Relaxed structures: TaMo2O8

In TaMo2O8, every Ta atom was replaced by V, Nb or W. Each began in the structure of TaMo2O8, and the atoms and the lattice relaxed within its symmetry.

VMo2O8 (P-3m1), spin-polarized, relaxed in PBEsol (VASP):
{"group": "P-3m1", "cell": {"a": 5.565, "c": 6.197}, "sites": [["Mo", "2d", "1/3", "2/3", 0.7231], ["O", "2d", "1/3", "2/3", 0.447], ["O", "6i", 0.1595, 0.3189, 0.8249], ["V", "1a", 0, 0, 0]]}

VMo2O8 (C2/m), held on the lattice of TaMo2O8, spin-polarized, relaxed in PBEsol (VASP):
{"group": "C2/m", "cell": {"a": 9.351, "b": 5.895, "c": 6.586, "beta": 100.7}, "sites": [["Mo", "4i", 0.1143, 0.5, 0.7309], ["O", "4i", 0.1282, 0.5, 0.4706], ["O", "4i", 0.1991, 0, 0.1423], ["O", "8j", 0.0494, 0.2354, 0.8253], ["V", "2a", 0, 0, 0]]}
